Crystal record: HfNiGe2Si2 (F222)

HfNiGe2Si2 was built from TiNiGe2Si2 (F222; itself made from TiSi2 by substitution) by replacing Ti by Hf.

PBE: plane-wave DFT (GPAW), gave the structure
SevenNet-0: machine-learned potential, relaxed for itself

Computing times, on virtual CPUs of a shared server
Method | k-points | One run
PBE (GPAW) | 10×10×10 | 3.9 min on 8 CPUs
r2SCAN (VASP) | 10×10×10 | not given
SevenNet-0 | n/a | under 1 s on 1 CPU
One run is the wall time to compute the 6-atom cell from scratch, at fixed geometry with those k-points, plus any analysis of its bands, orbitals and charges, which differs between methods.

A machine-learned potential finds that this structure, once disturbed, distorts and gains at least 83 meV per atom. The density of states is a broadened average over interpolated bands, and can be 20% or more from the value at the Fermi level itself. The properties listed below are for a state with no moment on Ni.

Formation energy (eV/atom): PBE gives −0.069, SevenNet-0 gives −0.170
Volume per atom (Å³): PBE gives 15.76, SevenNet-0 gives 15.55
Density of states at E_F (states/eV per atom): PBE gives 0.57

It has no band gap in PBE.

At 0 K, SevenNet-0 finds it unstable, with imaginary vibration at the zone centre (down to 67i cm⁻¹).

The crystal is orthorhombic (F222). Its primitive cell in POSCAR format:
HfNiGe2Si2
1.0
0 4.0874 4.5924
2.5189 0 4.5924
2.5189 4.0874 0
Si Hf Ni Ge
2 1 1 2
Direct
0.0875 0.4125 0.0875
0.4125 0.0875 0.4125
0.75 0.75 0.75
0.5 0.5 0.5
0.8308 0.1692 0.8308
0.1692 0.8308 0.1692